Relaxed structures: Ge2SSe

In Ge2SSe, one Ge atom in 16 (next to 3 S) was replaced by Al, Ga or Sn. All runs used one cell of 32 atoms, in which the atoms and the lattice relaxed.

Al substituting for Ge (next to 3 S) in Ge2SSe (Pmn21), 1 in 16, relaxed in rev-vdW-DF2 (VASP):
32
Lattice="-7.5558 0.1049 -4.3732 7.5558 0.1049 -4.3732 0 -10.7806 0.2452" pbc="T T T"
Se 0.021 -6.261 -8.483
Ge -0.036 -3.693 -8.043
Ge 0.014 -9.153 -6.91
S -0.094 -0.82 -6.68
S -3.748 -0.945 -6.479
Se -1.909 -4.107 -6.322
Se 1.889 -3.753 -6.205
Ge 1.889 -6.72 -5.972
Ge -1.911 -6.674 -5.896
Al 1.889 -1.226 -5.629
Ge -5.667 -1.192 -4.902
Ge -1.886 -1.179 -4.894
Ge 5.664 -1.179 -4.894
Se 0.029 -6.509 -4.204
Se 3.749 -6.509 -4.204
S 1.889 -10.071 -4.071
S -5.667 -9.579 -4.128
S -1.849 -9.578 -4.144
S 5.626 -9.578 -4.144
Se -3.799 -6.366 -4.11
Ge 0.015 -3.963 -3.727
Ge 3.763 -3.963 -3.727
Ge -3.742 -3.797 -3.669
Ge 0.03 -9.479 -2.526
Ge 3.748 -9.479 -2.526
Ge -3.792 -9.258 -2.537
S -3.684 -0.924 -2.307
S -0.03 -1.05 -2.106
Se 1.889 -4.238 -1.982
Se -1.869 -4.212 -1.949
Ge -1.867 -6.778 -1.523
Ge 1.889 -6.796 -1.502

Ga substituting for Ge (next to 3 S) in Ge2SSe (Pmn21), 1 in 16, relaxed in rev-vdW-DF2 (VASP):
32
Lattice="-7.4884 -0.0259 -4.4486 7.4884 -0.0259 -4.4486 0 -10.6517 -0.0624" pbc="T T T"
Se -0.011 -6.519 -8.913
Ge -0.018 -3.959 -8.451
Ge -0.013 -9.396 -7.292
Se 1.872 -4.256 -6.74
Se -1.884 -4.221 -6.698
S -0.042 -1.118 -6.679
S -3.739 -1.078 -6.571
Ge -1.867 -6.775 -6.204
Ge 1.872 -6.799 -6.192
Ga 1.872 -1.449 -5.143
Ge -5.616 -1.356 -4.971
Ge -1.852 -1.358 -5.017
Ge 5.596 -1.358 -5.017
S -1.843 -9.636 -4.459
S 5.587 -9.636 -4.459
Se -3.733 -6.494 -4.464
Se 0.014 -6.399 -4.476
Se 3.73 -6.399 -4.476
S 1.872 -9.739 -4.422
S -5.616 -9.637 -4.445
Ge -3.726 -3.933 -4.003
Ge 0.057 -3.814 -3.938
Ge 3.687 -3.814 -3.938
Ge 0.015 -9.346 -2.852
Ge 3.729 -9.346 -2.852
Ge -3.731 -9.37 -2.844
Se -1.86 -4.195 -2.249
Se 1.872 -4.211 -2.184
S -3.703 -1.092 -2.23
S -0.006 -1.053 -2.123
Ge -1.877 -6.749 -1.755
Ge 1.872 -6.779 -1.747

Sn substituting for Ge (next to 3 S) in Ge2SSe (Pmn21), 1 in 16, relaxed in rev-vdW-DF2 (VASP):
32
Lattice="-7.6003 -0.0017 -4.3752 7.6003 -0.0017 -4.3752 0 -10.8623 -0.0041" pbc="T T T"
Se -0.003 -6.595 -8.721
Ge -0.003 -4.036 -8.289
Ge -0.024 -9.545 -7.112
Se 1.9 -4.306 -6.559
S -0.098 -1.054 -6.592
Se -1.891 -4.283 -6.531
S -3.824 -1.012 -6.51
Ge 1.9 -6.875 -6.072
Ge -1.901 -6.849 -6.085
Sn 1.9 -1.488 -4.853
Ge -5.7 -1.3 -4.903
Ge -1.925 -1.304 -4.937
Ge 5.725 -1.304 -4.937
S -1.878 -9.787 -4.351
S 5.678 -9.787 -4.351
S -5.7 -9.802 -4.319
S 1.9 -9.745 -4.321
Se -3.797 -6.593 -4.346
Se -0.001 -6.599 -4.344
Se 3.801 -6.599 -4.344
Ge -0.014 -4.056 -3.882
Ge 3.814 -4.056 -3.882
Ge -3.797 -4.034 -3.914
Ge -3.776 -9.543 -2.737
Ge 0.008 -9.488 -2.741
Ge 3.793 -9.488 -2.741
Se -1.909 -4.281 -2.155
Se 1.9 -4.288 -2.154
S -3.702 -1.053 -2.216
S 0.024 -1.01 -2.135
Ge -1.899 -6.847 -1.709
Ge 1.9 -6.847 -1.702
